Relaxed structures: Ba3In2O5Cl2

One point defect at a time was put into Ba3In2O5Cl2: Cl vacancy; In vacancy. The perfect cell has 24 atoms. Its lattice was held, and the atoms relaxed.

Ba3In2O5Cl2 (I4/mmm), relaxed in r2SCAN:
{"group": "I4/mmm", "cell": {"a": 4.254, "c": 25.127}, "sites": [["Ba", "2a", 0, 0, 0], ["Ba", "4e", 0, 0, 0.1605], ["Cl", "4e", 0, 0, 0.2952], ["In", "4e", 0, 0, 0.4177], ["O", "2b", 0, 0, 0.5], ["O", "8g", 0, 0.5, 0.0933]]}

Ba3In2O5Cl2 (I4/mmm), relaxed in PBEsol:
{"group": "I4/mmm", "cell": {"a": 4.234, "c": 24.78}, "sites": [["Ba", "2a", 0, 0, 0], ["Ba", "4e", 0, 0, 0.1613], ["Cl", "4e", 0, 0, 0.295], ["In", "4e", 0, 0, 0.4166], ["O", "2b", 0, 0, 0.5], ["O", "8g", 0, 0.5, 0.0944]]}

Ba3In2O5Cl2 (I4/mmm), relaxed in r2SCAN+D3(BJ)-ATM:
{"group": "I4/mmm", "cell": {"a": 4.245, "c": 24.967}, "sites": [["Ba", "2a", 0, 0, 0], ["Ba", "4e", 0, 0, 0.161], ["Cl", "4e", 0, 0, 0.2947], ["In", "4e", 0, 0, 0.4173], ["O", "2b", 0, 0, 0.5], ["O", "8g", 0, 0.5, 0.0936]]}

A neutral Cl vacancy in Ba3In2O5Cl2 (I4/mmm), 24-atom cell, spin-polarized, relaxed in r2SCAN:
23
Lattice="-4.2545 4.2545 0 -4.2545 -4.2545 0 2.1272 2.1272 12.5636" pbc="T T T"
O -2.127 2.127 0.019
In -2.127 -2.127 2.019
In -2.127 2.127 2.068
O -4.25 -2.128 2.37
O -6.383 0.005 2.37
O -2.126 -0.005 2.37
O -4.259 2.128 2.37
Ba -4.254 0 4.036
Ba 0 0 3.983
Cl -2.127 2.127 5.245
Cl -2.127 -2.127 5.263
Cl -4.254 0 7.387
Ba -2.127 -2.127 8.56
Ba -2.127 2.127 8.566
O -2.152 -0.001 10.217
O -4.256 2.103 10.217
O 0.001 2.152 10.217
O -2.103 4.256 10.217
In 0 0 10.399
In -4.254 0 10.507
Ba -2.127 -2.127 12.49
O 0 0 12.511
Ba -2.127 2.127 12.514

A neutral Cl vacancy in Ba3In2O5Cl2 (I4/mmm), 24-atom cell, spin-polarized, relaxed in PBEsol:
23
Lattice="-4.2344 4.2344 0 -4.2344 -4.2344 0 2.1172 2.1172 12.3898" pbc="T T T"
O -2.117 2.117 0.012
In -2.117 -2.117 2.033
In -2.117 2.117 2.069
O -4.23 -2.119 2.363
O -6.353 0.004 2.363
O -2.115 -0.004 2.363
O -4.238 2.119 2.363
Ba 0 0 3.944
Ba -4.234 0 4.005
Cl -2.117 -2.117 5.21
Cl -2.117 2.117 5.204
Cl -4.234 0 7.266
Ba -2.117 -2.117 8.42
Ba -2.117 2.117 8.427
O -2.133 -0.002 10.016
O -4.236 2.101 10.016
O 0.002 2.133 10.016
O -2.101 4.236 10.016
In -4.234 0 10.327
In 0 0 10.257
Ba -2.117 -2.117 12.346
O 0 0 12.347
Ba -2.117 2.117 12.376

A neutral Cl vacancy in Ba3In2O5Cl2 (I4/mmm), 24-atom cell, spin-polarized, relaxed in r2SCAN+D3(BJ)-ATM:
23
Lattice="-4.2452 4.2452 0 -4.2452 -4.2452 0 2.1226 2.1226 12.4836" pbc="T T T"
O -2.123 2.123 0.02
In -2.123 -2.123 2.015
In -2.123 2.123 2.065
O -4.24 -2.125 2.362
O -6.37 0.005 2.362
O -2.12 -0.005 2.362
O -4.25 2.125 2.362
Ba -4.245 0 4.02
Ba 0 0 3.977
Cl -2.123 -2.123 5.233
Cl -2.123 2.123 5.216
Cl -4.245 0 7.33
Ba -2.123 -2.123 8.492
Ba -2.123 2.123 8.496
O -2.146 0 10.145
O -4.246 2.099 10.145
O 0 2.146 10.145
O -2.099 4.246 10.145
In 0 0 10.322
In -4.245 0 10.432
Ba -2.123 -2.123 12.417
O 0 0 12.43
Ba -2.123 2.123 12.432
